Relaxed structures from a DFT study of Ti on C's site in C (Fd-3m)

They can include metastable forms and reference structures, such as a clean host or a free molecule. Learned potentials proposed many of the starting structures, and made any amorphous part.

A periodic cell (C279Ti), relaxed in r2SCAN:
280
Lattice="0 -7.1195 10.6792 -7.1195 -10.6792 0 10.6792 0 -7.1195" pbc="T T T"
C 9.294 -1.404 -6.689
C 4.897 -7.555 -5.781
C 6.678 -5.779 -5.783
C 8.449 -4.009 -5.783
C 8.445 -0.449 -5.782
C 2.954 -9.185 -5.521
C 5.786 -6.669 -4.891
C 7.564 -4.894 -4.891
C 5.781 -3.116 -4.893
C 9.342 -3.119 -4.893
C 7.56 -1.338 -4.892
C 2.174 -10.221 -4.826
C 3.99 -8.403 -4.826
C 3.105 -11.121 -3.992
C 1.289 -9.345 -3.955
C 4.891 -9.333 -3.993
C 6.674 -7.562 -4.003
C 3.115 -7.518 -3.955
C 4.895 -5.776 -3.997
C 6.675 -4.002 -4.002
C 4.893 -2.225 -4.004
C 8.453 -2.225 -4.003
C 6.67 -0.446 -4
C 2.221 -12.014 -3.108
C 0.421 -10.232 -3.088
C 4 -10.229 -3.11
C 2.213 -8.443 -3.091
C 5.782 -8.449 -3.11
C 0.443 -6.67 -3.112
C 7.564 -6.673 -3.114
C 4.001 -6.648 -3.088
C 2.225 -4.89 -3.11
C 5.786 -4.89 -3.112
C 4.005 -3.113 -3.113
C 7.565 -3.114 -3.113
C 5.785 -1.337 -3.114
C 3.112 -12.905 -2.223
C -2.219 -11.124 -2.229
C 1.328 -11.124 -2.215
C 4.89 -11.119 -2.228
C -0.457 -9.342 -2.211
C 3.109 -9.339 -2.216
C 1.329 -7.557 -2.212
C 4.891 -7.556 -2.218
C -0.445 -5.782 -2.227
C 3.115 -5.769 -2.209
C 6.674 -5.783 -2.223
C 1.334 -4.007 -2.229
C 4.896 -4.001 -2.221
C 8.455 -4.005 -2.224
C 3.116 -2.224 -2.225
C 6.676 -2.225 -2.223
C 2.225 -13.796 -1.333
C 0.444 -12.016 -1.329
C 4.003 -12.009 -1.34
C -1.338 -10.232 -1.329
C 2.221 -10.233 -1.329
C 5.781 -10.232 -1.338
C 0.441 -8.45 -1.326
C 4.001 -8.45 -1.33
C 7.561 -8.455 -1.341
C -3.093 -8.443 -1.345
C -1.329 -6.668 -1.336
C 2.223 -6.667 -1.326
C 5.781 -6.673 -1.334
C 0.446 -4.894 -1.336
C 4.005 -4.886 -1.326
C 7.566 -4.895 -1.334
C 2.226 -3.117 -1.337
C 5.787 -3.114 -1.332
C 4.011 -1.334 -1.337
C 4.895 -12.895 -0.456
C -3.992 -11.121 -0.454
C 6.666 -7.566 -0.453
C 1.334 -2.234 -0.454
C 3.119 -14.685 -0.446
C 1.335 -12.907 -0.441
C -0.445 -11.124 -0.441
C 3.112 -11.124 -0.444
C -2.221 -9.339 -0.444
C 1.332 -9.342 -0.44
C 4.89 -9.343 -0.446
C -0.444 -7.56 -0.441
C 3.112 -7.561 -0.441
C -3.957 -7.518 -0.444
C -2.213 -5.771 -0.446
C 1.334 -5.78 -0.441
C 4.894 -5.782 -0.442
C 8.455 -5.789 -0.446
C -0.445 -4.006 -0.448
C 3.116 -4 -0.442
C 6.677 -4.006 -0.443
C 4.898 -2.224 -0.445
C 0.448 -13.798 0.449
C 4.011 -13.781 0.43
C -1.333 -12.014 0.447
C 2.224 -12.015 0.447
C 5.784 -12.01 0.438
C -3.111 -10.23 0.444
C 0.444 -10.233 0.448
C 4.001 -10.234 0.444
C 2.223 -8.453 0.447
C 5.778 -8.456 0.441
C -4.827 -8.404 0.432
C -1.332 -8.45 0.447
C 0.445 -6.671 0.448
C 4.003 -6.672 0.447
C 7.551 -6.681 0.431
C -3.09 -6.649 0.443
C -1.33 -4.889 0.444
C 2.224 -4.891 0.447
C 5.786 -4.895 0.447
C 9.349 -4.9 0.448
C 0.444 -3.116 0.442
C 4.008 -3.113 0.446
C 2.219 -1.326 0.439
C 1.341 -14.691 1.34
C -4.003 -12.902 1.325
C -0.443 -12.906 1.336
C 3.117 -12.905 1.334
C -2.224 -11.121 1.334
C 1.334 -11.124 1.335
C 4.89 -11.125 1.331
C 6.663 -9.351 1.328
C -3.993 -9.334 1.334
C -0.444 -9.342 1.336
C 3.113 -9.344 1.335
C -2.218 -7.556 1.337
C 1.335 -7.562 1.336
C 4.891 -7.565 1.334
C 8.423 -7.583 1.302
C -0.443 -5.781 1.337
C 3.114 -5.782 1.336
C 6.674 -5.789 1.335
C 10.251 -5.802 1.324
C 1.334 -4.002 1.334
C 4.896 -4.005 1.334
C -0.454 -2.235 1.333
C -5.763 -11.145 1.358
C 4.059 -15.537 2.185
C -1.335 -13.794 2.223
C 2.229 -13.799 2.228
C -6.681 -12.007 2.219
C -3.119 -12.009 2.22
C 0.446 -12.015 2.224
C 4.003 -12.015 2.224
C -4.902 -10.226 2.219
C -1.335 -10.232 2.224
C 2.224 -10.234 2.224
C 5.777 -10.24 2.222
C 0.446 -8.453 2.225
C 4.002 -8.455 2.224
C 7.545 -8.472 2.219
C -3.11 -8.45 2.226
C -1.331 -6.672 2.227
C 2.225 -6.673 2.225
C 5.782 -6.677 2.224
C 9.306 -6.73 2.185
C 0.445 -4.892 2.225
C 4.004 -4.893 2.224
C 7.568 -4.9 2.228
C 2.221 -3.109 2.221
C 1.326 -16.482 3.129
C -0.446 -14.684 3.115
C 3.131 -14.676 3.13
C -5.795 -12.903 3.115
C -2.228 -12.9 3.11
C 1.334 -12.904 3.117
C 4.896 -12.902 3.114
C -4.005 -11.112 3.114
C -0.446 -11.123 3.112
C 3.114 -11.124 3.113
C 6.661 -11.136 3.113
C 8.408 -9.393 3.115
C -2.223 -9.341 3.115
C 1.335 -9.344 3.113
C 4.891 -9.347 3.113
C -0.443 -7.562 3.115
C 3.114 -7.564 3.113
C 6.667 -7.572 3.113
C -2.225 -5.784 3.117
C 1.335 -5.783 3.114
C 4.893 -5.784 3.112
C -0.447 -4.006 3.116
C 3.112 -4.001 3.11
Ti 3.726 -17.075 3.725
C -1.336 -15.574 4.002
C -3.117 -13.79 3.998
C 0.431 -13.783 4.007
C 4.01 -13.788 4.013
C -4.9 -12.008 3.998
C -1.341 -12.01 4
C 2.225 -12.013 4.004
C 5.779 -12.018 4.005
C 7.539 -10.259 4.002
C -3.116 -10.23 4.003
C 0.445 -10.235 4.001
C 4.003 -10.236 4.003
C -1.334 -8.453 4.003
C 2.225 -8.455 4.002
C 5.78 -8.459 4.003
C 0.446 -6.674 4.003
C 4.005 -6.675 4.001
C 7.557 -6.684 4.01
C -1.335 -4.895 4.006
C 2.225 -4.893 4.001
C 0.443 -3.116 4.006
C 2.187 -15.537 4.057
C -0.448 -16.464 4.895
C -2.226 -14.681 4.887
C 1.305 -14.654 4.911
C -4.008 -12.899 4.886
C -0.454 -12.899 4.889
C 3.113 -12.897 4.901
C -2.228 -11.121 4.889
C 1.334 -11.124 4.891
C 4.892 -11.124 4.896
C 6.667 -9.35 4.895
C -4.008 -9.341 4.893
C -0.445 -9.345 4.889
C 3.115 -9.345 4.891
C -2.226 -7.564 4.892
C 1.336 -7.565 4.89
C 4.894 -7.566 4.891
C -0.444 -5.785 4.893
C 3.116 -5.783 4.889
C 1.334 -4.004 4.892
C -3.11 -15.572 5.774
C 0.428 -15.57 5.799
C -4.894 -13.789 5.775
C -1.34 -13.791 5.781
C 2.22 -13.776 5.8
C -3.118 -12.012 5.778
C 0.441 -12.016 5.777
C 4.005 -12.01 5.789
C -1.337 -10.238 5.775
C 2.226 -10.235 5.78
C 0.447 -8.458 5.778
C 4.006 -8.457 5.78
C -1.334 -6.677 5.781
C 2.229 -6.676 5.778
C 5.788 -6.675 5.779
C 0.447 -4.896 5.782
C -2.213 -16.463 6.66
C -3.999 -14.679 6.661
C -0.452 -14.678 6.677
C -2.228 -12.903 6.667
C 1.331 -12.895 6.679
C -4.009 -11.122 6.668
C -0.447 -11.135 6.658
C 3.114 -11.121 6.676
C -2.23 -9.35 6.662
C 1.336 -9.349 6.666
C -0.445 -7.571 6.665
C 3.121 -7.565 6.666
C 1.342 -5.785 6.666
C -3.089 -17.352 7.539
C -4.878 -15.57 7.543
C 0.442 -10.258 7.538
C -1.339 -8.471 7.543
C -1.334 -15.57 7.564
C -3.113 -13.791 7.558
C -1.338 -12.018 7.556
C -3.119 -10.238 7.557
C 2.228 -8.457 7.558
C 0.454 -6.683 7.554
C -3.956 -16.465 8.408
C -5.767 -14.654 8.421
C -2.217 -14.677 8.45
C -4.002 -12.897 8.446
C -2.23 -11.132 8.446
C -0.443 -9.391 8.407
C 1.339 -7.567 8.444
C -4.825 -17.34 9.294
C -4.88 -13.777 9.338
C -3.115 -12.014 9.339
C -1.345 -10.255 9.332
C 0.432 -8.522 9.293
C -5.521 -16.304 10.074
C -0.605 -7.828 10.073

A periodic cell (C279Ti, charge -1, atomic moments summing to 0.8 μB), relaxed in r2SCAN:
280
Lattice="0 -7.1195 10.6792 -7.1195 -10.6792 0 10.6792 0 -7.1195" pbc="T T T"
Ti 3.99 -10.237 -6.673
C 9.303 -1.386 -6.701
C 4.892 -7.55 -5.787
C 6.676 -5.779 -5.784
C 8.451 -4.009 -5.784
C 8.45 -0.445 -5.791
C 2.936 -9.152 -5.609
C 2.193 -10.209 -4.866
C 3.978 -8.405 -4.858
C 5.782 -6.669 -4.895
C 7.564 -4.895 -4.893
C 5.782 -3.114 -4.894
C 9.346 -3.119 -4.895
C 7.565 -1.335 -4.898
C 3.12 -11.121 -4.005
C 1.303 -9.346 -3.974
C 4.887 -9.343 -4.006
C 6.67 -7.564 -4.007
C 3.116 -7.522 -3.97
C 4.894 -5.776 -4.001
C 6.675 -4.002 -4.005
C 4.893 -2.225 -4.003
C 8.457 -2.224 -4.008
C 6.673 -0.446 -4.003
C 2.227 -12.013 -3.116
C 0.428 -10.231 -3.098
C 4.004 -10.231 -3.118
C 5.78 -8.453 -3.118
C 2.217 -8.445 -3.102
C 0.444 -6.672 -3.114
C 4 -6.651 -3.096
C 7.562 -6.676 -3.117
C 2.225 -4.89 -3.11
C 5.785 -4.89 -3.115
C 4.004 -3.112 -3.111
C 7.567 -3.113 -3.116
C 5.785 -1.335 -3.114
C 3.115 -12.906 -2.224
C -2.222 -11.125 -2.225
C 1.332 -11.124 -2.222
C 4.894 -11.122 -2.228
C -0.454 -9.344 -2.215
C 3.111 -9.34 -2.224
C 1.331 -7.56 -2.218
C 4.89 -7.559 -2.225
C -0.444 -5.784 -2.225
C 3.116 -5.772 -2.213
C 6.673 -5.784 -2.227
C 1.336 -4.007 -2.226
C 4.896 -4.002 -2.222
C 8.455 -4.004 -2.227
C 3.113 -2.223 -2.221
C 6.677 -2.224 -2.225
C 2.224 -13.794 -1.336
C 0.446 -12.014 -1.333
C 4.004 -12.008 -1.342
C -1.338 -10.233 -1.329
C 2.223 -10.232 -1.335
C 5.782 -10.232 -1.337
C 0.442 -8.452 -1.33
C 4.001 -8.452 -1.335
C 7.56 -8.455 -1.34
C -3.102 -8.446 -1.339
C -1.33 -6.671 -1.335
C 2.224 -6.67 -1.329
C 5.779 -6.675 -1.34
C 0.447 -4.896 -1.335
C 4.006 -4.89 -1.328
C 7.566 -4.895 -1.337
C 2.226 -3.118 -1.331
C 5.789 -3.115 -1.334
C 4.007 -1.334 -1.331
C 4.893 -12.892 -0.458
C 6.664 -7.564 -0.456
C 3.115 -14.682 -0.447
C 1.335 -12.905 -0.444
C -4 -11.124 -0.439
C -0.444 -11.124 -0.443
C 3.112 -11.121 -0.448
C -2.224 -9.342 -0.442
C 1.333 -9.342 -0.443
C 4.891 -9.343 -0.448
C -0.445 -7.562 -0.442
C 3.114 -7.563 -0.443
C -3.969 -7.524 -0.442
C -2.214 -5.773 -0.445
C 1.336 -5.784 -0.442
C 4.895 -5.785 -0.444
C 8.453 -5.786 -0.449
C -0.443 -4.008 -0.446
C 3.12 -4.008 -0.439
C 6.678 -4.007 -0.445
C 1.336 -2.237 -0.441
C 4.902 -2.228 -0.443
C 0.448 -13.796 0.446
C 4.007 -13.773 0.424
C -1.331 -12.015 0.447
C 2.223 -12.011 0.443
C 5.783 -12.009 0.439
C -3.113 -10.234 0.447
C 0.444 -10.232 0.446
C 4.001 -10.233 0.442
C -1.334 -8.452 0.447
C 2.224 -8.454 0.445
C 5.779 -8.456 0.44
C -4.855 -8.407 0.42
C -3.095 -6.652 0.442
C 0.446 -6.674 0.448
C 4.005 -6.676 0.446
C 7.549 -6.68 0.427
C -1.329 -4.891 0.445
C 2.227 -4.898 0.449
C 5.792 -4.902 0.446
C 9.347 -4.897 0.445
C 0.448 -3.122 0.446
C 4.028 -3.136 0.451
C 2.268 -1.381 0.472
C 1.338 -14.686 1.336
C -3.966 -12.944 1.334
C -0.443 -12.905 1.336
C 3.112 -12.898 1.329
C -2.22 -11.125 1.337
C 1.333 -11.121 1.333
C 4.89 -11.123 1.331
C -4.001 -9.343 1.33
C -0.444 -9.342 1.336
C 3.113 -9.343 1.334
C 6.666 -9.348 1.33
C -2.221 -7.559 1.336
C 1.335 -7.564 1.336
C 4.893 -7.566 1.334
C 8.423 -7.564 1.303
C -0.443 -5.785 1.337
C 3.117 -5.788 1.337
C 6.676 -5.79 1.332
C 10.24 -5.788 1.334
C 1.339 -4.012 1.339
C 4.908 -4.019 1.335
C -0.443 -2.238 1.333
C -5.609 -11.307 1.504
C 4.029 -15.53 2.188
C -1.33 -13.799 2.225
C 2.224 -13.789 2.224
C -3.101 -12.021 2.231
C 0.445 -12.01 2.223
C 4.001 -12.011 2.221
C -1.333 -10.232 2.225
C 2.223 -10.232 2.224
C 5.778 -10.238 2.222
C -3.115 -8.453 2.223
C 0.446 -8.453 2.226
C 4.003 -8.456 2.224
C 7.55 -8.465 2.217
C -1.333 -6.675 2.227
C 2.226 -6.677 2.226
C 5.785 -6.679 2.223
C 9.314 -6.701 2.193
C 0.447 -4.899 2.228
C 4.01 -4.903 2.227
C 7.567 -4.898 2.226
C 2.234 -3.133 2.234
C -6.649 -12.059 2.261
C -4.864 -10.255 2.252
C 1.332 -16.466 3.119
C -0.446 -14.683 3.114
C 3.114 -14.67 3.116
C -5.787 -12.944 3.15
C -2.219 -12.906 3.116
C 1.33 -12.897 3.113
C 4.891 -12.9 3.112
C -3.975 -11.12 3.143
C -0.445 -11.121 3.114
C 3.112 -11.122 3.113
C 6.661 -11.135 3.114
C 8.416 -9.387 3.117
C -2.222 -9.342 3.116
C 1.335 -9.343 3.115
C 4.892 -9.346 3.113
C -0.444 -7.564 3.116
C 3.115 -7.566 3.115
C 6.672 -7.569 3.112
C -2.226 -5.786 3.116
C 1.337 -5.788 3.118
C 4.897 -5.789 3.115
C -0.444 -4.012 3.12
C 3.12 -4.015 3.119
C -1.334 -15.575 4.003
C 2.183 -15.524 4.029
C -3.112 -13.796 4.005
C 0.425 -13.773 4.006
C 4.002 -13.786 4.004
C -4.889 -12.021 4.015
C -1.338 -12.009 4.006
C 2.222 -12.009 4.003
C 5.777 -12.017 4.004
C 7.543 -10.257 4.001
C -3.101 -10.234 4.019
C 0.445 -10.233 4.004
C 4.003 -10.234 4.003
C -1.334 -8.454 4.004
C 2.225 -8.455 4.005
C 5.783 -8.458 4.003
C 0.446 -6.677 4.006
C 4.006 -6.678 4.005
C 7.564 -6.676 4.002
C -1.335 -4.898 4.006
C 2.228 -4.902 4.009
C 0.449 -3.138 4.025
C -0.445 -16.464 4.893
C -2.224 -14.685 4.893
C 1.297 -14.643 4.891
C -4.002 -12.906 4.898
C -0.456 -12.895 4.891
C 3.111 -12.895 4.896
C -2.22 -11.121 4.901
C 1.334 -11.122 4.893
C 4.891 -11.123 4.895
C -4.006 -9.343 4.894
C -0.444 -9.344 4.894
C 3.115 -9.345 4.894
C 6.67 -9.349 4.894
C -2.227 -7.565 4.892
C 1.336 -7.566 4.895
C 4.896 -7.567 4.894
C -0.445 -5.788 4.896
C 3.117 -5.789 4.896
C 1.336 -4.018 4.906
C -3.111 -15.575 5.781
C 0.432 -15.566 5.789
C -4.892 -13.795 5.784
C -1.339 -13.792 5.784
C 2.217 -13.775 5.791
C -3.114 -12.015 5.787
C 0.441 -12.014 5.779
C 4.003 -12.009 5.787
C -1.332 -10.237 5.784
C 2.225 -10.233 5.783
C 0.446 -8.456 5.784
C 4.005 -8.456 5.784
C -1.336 -6.677 5.783
C 2.227 -6.678 5.786
C 5.789 -6.675 5.78
C 0.446 -4.902 5.79
C -2.216 -16.465 6.666
C -4.002 -14.684 6.67
C -0.45 -14.68 6.676
C -2.227 -12.905 6.674
C 1.332 -12.896 6.677
C -4.006 -11.122 6.671
C -0.443 -11.134 6.665
C 3.114 -11.12 6.677
C -2.228 -9.347 6.668
C 1.336 -9.348 6.671
C -0.446 -7.568 6.672
C 3.118 -7.566 6.673
C 1.336 -5.788 6.676
C -3.098 -17.352 7.549
C 0.443 -10.255 7.546
C -4.889 -15.569 7.554
C -1.335 -15.571 7.565
C -3.115 -13.794 7.563
C -1.336 -12.019 7.561
C -3.117 -10.236 7.56
C -1.34 -8.464 7.551
C 2.224 -8.455 7.566
C 0.446 -6.678 7.566
C -3.974 -16.468 8.427
C -5.788 -14.645 8.419
C -4.004 -12.897 8.449
C -2.228 -11.13 8.449
C -0.442 -9.385 8.419
C -2.22 -14.68 8.453
C 1.33 -7.565 8.455
C -4.864 -17.332 9.318
C -4.89 -13.778 9.336
C -3.116 -12.014 9.341
C -1.342 -10.252 9.336
C 0.421 -8.502 9.307
C -5.612 -16.281 10.067
C -0.623 -7.757 10.057

A periodic cell (C279Ti, charge +1, atomic moments summing to 0.8 μB), relaxed in r2SCAN:
280
Lattice="0 -7.1195 10.6792 -7.1195 -10.6792 0 10.6792 0 -7.1195" pbc="T T T"
C 9.311 -1.381 -6.721
Ti 3.689 -10.449 -6.437
C 4.894 -7.547 -5.775
C 6.675 -5.781 -5.783
C 8.454 -4.006 -5.788
C 8.444 -0.429 -5.8
C 2.928 -9.051 -5.562
C 5.786 -6.665 -4.889
C 7.566 -4.893 -4.894
C 5.786 -3.112 -4.895
C 9.348 -3.114 -4.899
C 7.568 -1.332 -4.897
C 2.185 -10.184 -4.844
C 4.003 -8.381 -4.835
C 3.126 -11.105 -3.991
C 1.294 -9.318 -3.963
C 4.898 -9.338 -3.989
C 6.676 -7.561 -4.003
C 4.896 -5.772 -3.998
C 6.678 -4 -4.007
C 4.896 -2.224 -4.006
C 8.461 -2.219 -4.01
C 6.673 -0.441 -4.005
C 3.108 -7.507 -3.949
C 2.227 -12.009 -3.116
C 0.429 -10.229 -3.097
C 4.01 -10.224 -3.103
C 2.216 -8.433 -3.088
C 5.787 -8.449 -3.109
C 0.439 -6.671 -3.109
C 7.565 -6.672 -3.116
C 4.005 -6.645 -3.088
C 2.225 -4.89 -3.109
C 5.788 -4.887 -3.114
C 4.008 -3.113 -3.115
C 7.569 -3.11 -3.118
C 5.787 -1.335 -3.116
C 3.118 -12.903 -2.225
C -2.222 -11.125 -2.226
C 1.334 -11.119 -2.221
C 4.898 -11.124 -2.218
C -0.456 -9.341 -2.212
C 3.112 -9.336 -2.214
C 1.326 -7.554 -2.208
C 4.893 -7.557 -2.218
C -0.45 -5.787 -2.222
C 3.115 -5.769 -2.208
C 6.675 -5.782 -2.227
C 1.336 -4.01 -2.227
C 4.898 -4.001 -2.223
C 8.457 -4.002 -2.229
C 3.118 -2.226 -2.226
C 6.679 -2.222 -2.227
C 2.225 -13.793 -1.337
C 0.447 -12.013 -1.334
C 4.005 -12.012 -1.333
C -1.339 -10.235 -1.329
C 2.223 -10.231 -1.33
C 5.784 -10.234 -1.332
C -3.121 -8.459 -1.329
C 0.439 -8.452 -1.325
C 7.561 -8.455 -1.34
C 4.003 -8.449 -1.329
C -1.339 -6.677 -1.331
C 2.223 -6.668 -1.324
C 5.782 -6.672 -1.337
C 0.445 -4.9 -1.336
C 4.008 -4.888 -1.327
C 7.566 -4.893 -1.34
C 2.231 -3.121 -1.337
C 5.791 -3.114 -1.336
C 4.012 -1.338 -1.336
C 6.664 -7.566 -0.456
C 8.451 -5.785 -0.454
C -0.447 -4.014 -0.451
C 1.342 -2.241 -0.451
C 3.114 -14.683 -0.448
C 1.336 -12.904 -0.445
C 4.893 -12.905 -0.446
C -3.992 -11.132 -0.445
C -0.444 -11.124 -0.443
C 3.113 -11.123 -0.444
C -2.227 -9.345 -0.44
C 1.332 -9.342 -0.44
C 4.89 -9.345 -0.445
C -4.005 -7.562 -0.436
C -0.449 -7.564 -0.439
C 3.113 -7.561 -0.439
C -2.227 -5.786 -0.444
C 1.334 -5.784 -0.439
C 4.896 -5.785 -0.442
C 3.122 -4.008 -0.441
C 6.679 -4.005 -0.447
C 4.904 -2.229 -0.445
C 0.447 -13.795 0.444
C 4.002 -13.792 0.442
C -1.33 -12.016 0.446
C 2.224 -12.013 0.445
C 5.78 -12.017 0.446
C -3.11 -10.237 0.449
C 0.444 -10.234 0.447
C 4.002 -10.235 0.445
C -1.337 -8.454 0.449
C 2.224 -8.453 0.448
C 5.778 -8.456 0.44
C -3.114 -6.673 0.448
C 0.444 -6.674 0.449
C 4.005 -6.674 0.447
C 7.548 -6.677 0.423
C -1.335 -4.897 0.444
C 2.228 -4.897 0.448
C 5.792 -4.9 0.445
C 9.342 -4.896 0.438
C 0.453 -3.126 0.436
C 4.03 -3.135 0.448
C -4.899 -8.457 0.452
C 2.286 -1.38 0.45
C 1.337 -14.685 1.333
C -3.962 -12.943 1.334
C -0.442 -12.906 1.335
C 3.112 -12.902 1.333
C -2.218 -11.127 1.338
C 1.334 -11.123 1.335
C 4.89 -11.127 1.334
C 6.662 -9.352 1.326
C -3.994 -9.344 1.342
C -0.445 -9.343 1.337
C 3.113 -9.345 1.336
C -2.224 -7.563 1.338
C 1.334 -7.564 1.337
C 4.892 -7.566 1.334
C 8.414 -7.577 1.288
C -0.445 -5.785 1.336
C 3.116 -5.787 1.338
C 6.675 -5.789 1.331
C 10.232 -5.787 1.319
C 1.341 -4.011 1.337
C 4.908 -4.017 1.336
C -0.432 -2.238 1.318
C -5.557 -11.261 1.46
C 4.002 -15.574 2.223
C -1.33 -13.799 2.225
C 2.221 -13.789 2.224
C -6.636 -12.039 2.249
C -3.097 -12.023 2.232
C 0.445 -12.012 2.224
C 4.001 -12.015 2.225
C -1.332 -10.234 2.226
C 2.224 -10.234 2.225
C 5.778 -10.239 2.222
C -3.111 -8.452 2.228
C 0.445 -8.454 2.226
C 4.003 -8.455 2.225
C 7.545 -8.463 2.209
C -1.334 -6.674 2.226
C 2.225 -6.676 2.226
C 5.783 -6.677 2.222
C 9.315 -6.69 2.167
C 0.447 -4.897 2.225
C 4.01 -4.901 2.227
C 7.566 -4.896 2.222
C 2.238 -3.13 2.228
C -4.84 -10.241 2.262
C 1.33 -16.468 3.117
C -0.446 -14.684 3.116
C 3.111 -14.669 3.116
C -5.771 -12.928 3.139
C -2.217 -12.909 3.119
C 1.33 -12.897 3.114
C 4.89 -12.904 3.116
C -0.445 -11.124 3.115
C 3.113 -11.123 3.114
C 6.664 -11.134 3.112
C 8.418 -9.38 3.091
C -2.219 -9.344 3.118
C 1.335 -9.344 3.114
C 4.892 -9.346 3.113
C -0.444 -7.564 3.115
C 3.115 -7.566 3.115
C 6.667 -7.568 3.108
C -2.224 -5.783 3.114
C 1.336 -5.786 3.116
C 4.895 -5.788 3.115
C -0.441 -4.005 3.114
C 3.12 -4.014 3.119
C -3.967 -11.124 3.151
C -1.338 -15.574 4.004
C 2.19 -15.513 4.016
C -3.113 -13.798 4.007
C 0.425 -13.775 4.003
C 4.002 -13.786 4.009
C -4.883 -12.017 4.019
C -1.336 -12.012 4.006
C 2.222 -12.01 4.004
C 5.78 -12.017 4.005
C -3.097 -10.235 4.022
C 0.445 -10.234 4.003
C 4.004 -10.234 4.004
C 7.55 -10.249 3.999
C -1.333 -8.454 4.004
C 2.225 -8.455 4.003
C 5.782 -8.456 4.002
C 0.446 -6.676 4.004
C 4.005 -6.677 4.005
C 7.556 -6.669 3.999
C -1.334 -4.894 4.003
C 2.227 -4.9 4.007
C 0.45 -3.125 4.015
C -0.453 -16.459 4.897
C -2.228 -14.686 4.897
C 1.291 -14.637 4.908
C -4.002 -12.91 4.903
C -0.456 -12.899 4.894
C 3.111 -12.893 4.899
C -2.219 -11.126 4.902
C 1.333 -11.123 4.892
C 4.894 -11.122 4.894
C -4.003 -9.344 4.898
C -0.444 -9.346 4.891
C 3.115 -9.345 4.892
C 6.674 -9.344 4.89
C -2.226 -7.565 4.891
C 1.335 -7.566 4.892
C 4.894 -7.566 4.893
C -0.444 -5.785 4.892
C 3.114 -5.789 4.896
C 1.336 -4.013 4.901
C -3.117 -15.578 5.786
C 0.422 -15.558 5.794
C -4.895 -13.799 5.789
C -1.344 -13.793 5.787
C 2.215 -13.767 5.799
C -3.115 -12.018 5.789
C 0.44 -12.016 5.78
C 4.005 -12.007 5.788
C -1.333 -10.24 5.782
C 2.227 -10.235 5.78
C 0.446 -8.459 5.779
C 4.006 -8.456 5.782
C -1.336 -6.676 5.778
C 2.225 -6.679 5.784
C 5.782 -6.674 5.785
C 0.445 -4.899 5.786
C -2.227 -16.465 6.676
C -4.008 -14.69 6.678
C -0.46 -14.676 6.684
C -2.232 -12.91 6.678
C 1.327 -12.892 6.683
C -4.009 -11.129 6.675
C -0.447 -11.139 6.662
C 3.115 -11.12 6.676
C -2.231 -9.353 6.662
C 1.336 -9.351 6.665
C -0.447 -7.57 6.663
C 3.117 -7.568 6.671
C 1.334 -5.789 6.673
C 0.445 -10.261 7.538
C -1.343 -8.47 7.539
C -3.113 -17.358 7.562
C -4.898 -15.58 7.567
C -1.343 -15.574 7.571
C -3.122 -13.8 7.569
C -1.339 -12.024 7.56
C -3.12 -10.24 7.56
C 2.228 -8.46 7.556
C 0.444 -6.682 7.556
C -5.793 -14.681 8.449
C -2.233 -11.139 8.447
C -0.447 -9.399 8.398
C 1.336 -7.576 8.438
C -4.003 -16.474 8.452
C -2.232 -14.687 8.461
C -4.012 -12.91 8.456
C -4.898 -17.362 9.346
C -4.901 -13.798 9.347
C -3.122 -12.022 9.343
C -1.341 -10.258 9.325
C 0.446 -8.517 9.272
C -0.606 -7.774 9.957
C -5.757 -16.432 10.201
